Relaxed structures: Hf3Zr2N5

In Hf3Zr2N5, one N atom in 25 (next to 1 Hf and 5 Zr) was replaced by B, C or O. All runs used one cell of 50 atoms, in which the atoms and the lattice relaxed.

Hf3Zr2N5 (I4/mmm), relaxed in r2SCAN:
{"group": "I4/mmm", "cell": {"a": 3.216, "c": 22.774}, "sites": [["Hf", "2b", 0, 0, 0.5], ["Hf", "4e", 0, 0, 0.0998], ["N", "2a", 0, 0, 0], ["N", "4e", 0, 0, 0.1978], ["N", "4e", 0, 0, 0.4008], ["Zr", "4e", 0, 0, 0.299]]}

B substituting for N (next to 1 Hf and 5 Zr) in Hf3Zr2N5 (I4/mmm), 1 in 25, relaxed in r2SCAN:
{"group": "I4", "cell": {"a": 7.21, "c": 22.839}, "sites": [["B", "2a", 0, 0, 0.7992], ["Hf", "2a", 0, 0, 0.1003], ["Hf", "2a", 0, 0, 0.4995], ["Hf", "2a", 0, 0, 0.6999], ["Hf", "8c", 0.0996, 0.7001, 0.5994], ["Hf", "8c", 0.1005, 0.6995, 0.0007], ["Hf", "8c", 0.1025, 0.6993, 0.1999], ["N", "2a", 0, 0, 0.002], ["N", "2a", 0, 0, 0.1992], ["N", "2a", 0, 0, 0.4014], ["N", "2a", 0, 0, 0.5991], ["N", "8c", 0.0997, 0.7003, 0.1004], ["N", "8c", 0.0998, 0.7041, 0.2981], ["N", "8c", 0.1001, 0.6999, 0.5007], ["N", "8c", 0.1005, 0.6977, 0.9024], ["N", "8c", 0.101, 0.6966, 0.698], ["Zr", "2a", 0, 0, 0.3006], ["Zr", "2a", 0, 0, 0.9002], ["Zr", "8c", 0.0968, 0.6996, 0.8004], ["Zr", "8c", 0.1021, 0.6996, 0.3996]]}

B substituting for N (next to 1 Hf and 5 Zr) in Hf3Zr2N5 (I4/mmm), 1 in 25, relaxed in PBEsol:
{"group": "I4", "cell": {"a": 7.166, "c": 22.687}, "sites": [["B", "2a", 0, 0, 0.7994], ["Hf", "2a", 0, 0, 0.1004], ["Hf", "2a", 0, 0, 0.4995], ["Hf", "2a", 0, 0, 0.6993], ["Hf", "8c", 0.0998, 0.6999, 0.5996], ["Hf", "8c", 0.1003, 0.6997, 0.0004], ["Hf", "8c", 0.1019, 0.6996, 0.1999], ["N", "2a", 0, 0, 0.002], ["N", "2a", 0, 0, 0.1994], ["N", "2a", 0, 0, 0.401], ["N", "2a", 0, 0, 0.599], ["N", "8c", 0.0999, 0.7001, 0.1002], ["N", "8c", 0.1, 0.7, 0.5007], ["N", "8c", 0.1003, 0.6982, 0.9018], ["N", "8c", 0.1007, 0.6975, 0.6984], ["N", "8c", 0.1007, 0.7034, 0.2986], ["Zr", "2a", 0, 0, 0.3004], ["Zr", "2a", 0, 0, 0.9008], ["Zr", "8c", 0.098, 0.698, 0.8003], ["Zr", "8c", 0.1018, 0.6998, 0.3998]]}

C substituting for N (next to 1 Hf and 5 Zr) in Hf3Zr2N5 (I4/mmm), 1 in 25, relaxed in r2SCAN:
{"group": "I4", "cell": {"a": 7.199, "c": 22.807}, "sites": [["C", "2a", 0, 0, 0.7987], ["Hf", "2a", 0, 0, 0.1001], ["Hf", "2a", 0, 0, 0.4997], ["Hf", "2a", 0, 0, 0.7009], ["Hf", "8c", 0.0998, 0.7002, 0.5996], ["Hf", "8c", 0.1002, 0.7, 0.0006], ["Hf", "8c", 0.1007, 0.7002, 0.1998], ["N", "2a", 0, 0, 0.0013], ["N", "2a", 0, 0, 0.1992], ["N", "2a", 0, 0, 0.4018], ["N", "2a", 0, 0, 0.5997], ["N", "8c", 0.0997, 0.7001, 0.1003], ["N", "8c", 0.0997, 0.7021, 0.2979], ["N", "8c", 0.0998, 0.6994, 0.9022], ["N", "8c", 0.0998, 0.7001, 0.5006], ["N", "8c", 0.1001, 0.6987, 0.6986], ["Zr", "2a", 0, 0, 0.3008], ["Zr", "2a", 0, 0, 0.8989], ["Zr", "8c", 0.0973, 0.702, 0.8006], ["Zr", "8c", 0.1004, 0.7005, 0.3993]]}

C substituting for N (next to 1 Hf and 5 Zr) in Hf3Zr2N5 (I4/mmm), 1 in 25, relaxed in PBEsol:
{"group": "I4", "cell": {"a": 7.155, "c": 22.655}, "sites": [["C", "2a", 0, 0, 0.799], ["Hf", "2a", 0, 0, 0.1002], ["Hf", "2a", 0, 0, 0.4996], ["Hf", "2a", 0, 0, 0.7006], ["Hf", "8c", 0.0999, 0.7001, 0.5997], ["Hf", "8c", 0.1, 0.7, 0.0003], ["Hf", "8c", 0.1005, 0.7002, 0.1999], ["N", "2a", 0, 0, 0.0013], ["N", "2a", 0, 0, 0.1993], ["N", "2a", 0, 0, 0.4012], ["N", "2a", 0, 0, 0.5996], ["N", "8c", 0.0998, 0.7001, 0.1002], ["N", "8c", 0.0998, 0.6995, 0.9016], ["N", "8c", 0.0998, 0.7001, 0.5007], ["N", "8c", 0.1, 0.6991, 0.6989], ["N", "8c", 0.1001, 0.7018, 0.2985], ["Zr", "2a", 0, 0, 0.3005], ["Zr", "2a", 0, 0, 0.8994], ["Zr", "8c", 0.0979, 0.7011, 0.8004], ["Zr", "8c", 0.1005, 0.7003, 0.3996]]}

O substituting for N (next to 1 Hf and 5 Zr) in Hf3Zr2N5 (I4/mmm), 1 in 25, relaxed in r2SCAN:
{"group": "I4", "cell": {"a": 7.193, "c": 22.768}, "sites": [["Hf", "2a", 0, 0, 0.0998], ["Hf", "2a", 0, 0, 0.5006], ["Hf", "2a", 0, 0, 0.6959], ["Hf", "8c", 0.0999, 0.6996, 0.9998], ["Hf", "8c", 0.1, 0.6996, 0.6005], ["Hf", "8c", 0.1007, 0.6989, 0.1997], ["N", "2a", 0, 0, 0.0011], ["N", "2a", 0, 0, 0.1991], ["N", "2a", 0, 0, 0.4027], ["N", "2a", 0, 0, 0.599], ["N", "8c", 0.1005, 0.7006, 0.6998], ["N", "8c", 0.1006, 0.6999, 0.0995], ["N", "8c", 0.1007, 0.6996, 0.5011], ["N", "8c", 0.1009, 0.6999, 0.9023], ["N", "8c", 0.102, 0.6986, 0.2977], ["O", "2a", 0, 0, 0.7965], ["Zr", "2a", 0, 0, 0.3011], ["Zr", "2a", 0, 0, 0.9018], ["Zr", "8c", 0.1002, 0.6988, 0.3988], ["Zr", "8c", 0.1044, 0.6922, 0.8014]]}

O substituting for N (next to 1 Hf and 5 Zr) in Hf3Zr2N5 (I4/mmm), 1 in 25, relaxed in PBEsol:
{"group": "I4", "cell": {"a": 7.15, "c": 22.617}, "sites": [["Hf", "2a", 0, 0, 0.0997], ["Hf", "2a", 0, 0, 0.5004], ["Hf", "2a", 0, 0, 0.6967], ["Hf", "8c", 0.1, 0.6996, 0.9997], ["Hf", "8c", 0.1002, 0.6995, 0.6004], ["Hf", "8c", 0.1005, 0.6991, 0.1999], ["N", "2a", 0, 0, 0.001], ["N", "2a", 0, 0, 0.1991], ["N", "2a", 0, 0, 0.4018], ["N", "2a", 0, 0, 0.5995], ["N", "8c", 0.1004, 0.7005, 0.6996], ["N", "8c", 0.1006, 0.6998, 0.0997], ["N", "8c", 0.1006, 0.6996, 0.501], ["N", "8c", 0.1007, 0.6999, 0.9014], ["N", "8c", 0.1013, 0.6987, 0.2985], ["O", "2a", 0, 0, 0.7977], ["Zr", "2a", 0, 0, 0.3006], ["Zr", "2a", 0, 0, 0.902], ["Zr", "8c", 0.1003, 0.6991, 0.3994], ["Zr", "8c", 0.1041, 0.693, 0.8008]]}
